Relaxed structures: Cu6AlGe

Biaxial strain was applied to Cu6AlGe in the (100) plane. Positive strain is tensile. Indices refer to the conventional cell of the ordered crystal (Pmm2). The atoms and the rest of the lattice relaxed, so that the only stress is the imposed one.

Cu6AlGe (Pmm2), -2% biaxial strain in the (100) plane, relaxed in PBEsol:
{"group": "Pmm2", "cell": {"a": 4.226, "b": 5.067, "c": 4.401}, "sites": [["Al", "1d", 0.5, 0.5, 0.3287], ["Cu", "1b", 0, 0.5, 0.669], ["Cu", "1c", 0.5, 0, 0.333], ["Cu", "2g", 0, 0.2516, 0.166], ["Cu", "2h", 0.5, 0.2499, 0.8357], ["Ge", "1a", 0, 0, 0.6659]]}

Cu6AlGe (Pmm2), -1% biaxial strain in the (100) plane, relaxed in PBEsol:
{"group": "Pmm2", "cell": {"a": 4.195, "b": 5.119, "c": 4.446}, "sites": [["Al", "1d", 0.5, 0.5, 0.3282], ["Cu", "1b", 0, 0.5, 0.6692], ["Cu", "1c", 0.5, 0, 0.3332], ["Cu", "2g", 0, 0.2518, 0.166], ["Cu", "2h", 0.5, 0.2497, 0.8357], ["Ge", "1a", 0, 0, 0.6658]]}

Cu6AlGe (Pmm2), +1% biaxial strain in the (100) plane, relaxed in PBEsol:
{"group": "Pmm2", "cell": {"a": 4.132, "b": 5.222, "c": 4.536}, "sites": [["Al", "1d", 0.5, 0.5, 0.3278], ["Cu", "1b", 0, 0.5, 0.6684], ["Cu", "1c", 0.5, 0, 0.3337], ["Cu", "2g", 0, 0.2524, 0.1657], ["Cu", "2h", 0.5, 0.2494, 0.836], ["Ge", "1a", 0, 0, 0.6666]]}

Cu6AlGe (Pmm2), +2% biaxial strain in the (100) plane, relaxed in PBEsol:
{"group": "Pmm2", "cell": {"a": 4.1, "b": 5.274, "c": 4.581}, "sites": [["Al", "1d", 0.5, 0.5, 0.3275], ["Cu", "1b", 0, 0.5, 0.6678], ["Cu", "1c", 0.5, 0, 0.3342], ["Cu", "2g", 0, 0.2526, 0.1654], ["Cu", "2h", 0.5, 0.2492, 0.8363], ["Ge", "1a", 0, 0, 0.667]]}

Cu6AlGe (Pmm2), +2% biaxial strain in the (100) plane, other dimensions held, relaxed in PBEsol:
{"group": "Pmm2", "cell": {"a": 4.164, "b": 5.274, "c": 4.581}, "sites": [["Al", "1d", 0.5, 0.5, 0.3276], ["Cu", "1b", 0, 0.5, 0.6683], ["Cu", "1c", 0.5, 0, 0.3334], ["Cu", "2g", 0, 0.2527, 0.1657], ["Cu", "2h", 0.5, 0.2494, 0.8362], ["Ge", "1a", 0, 0, 0.6669]]}
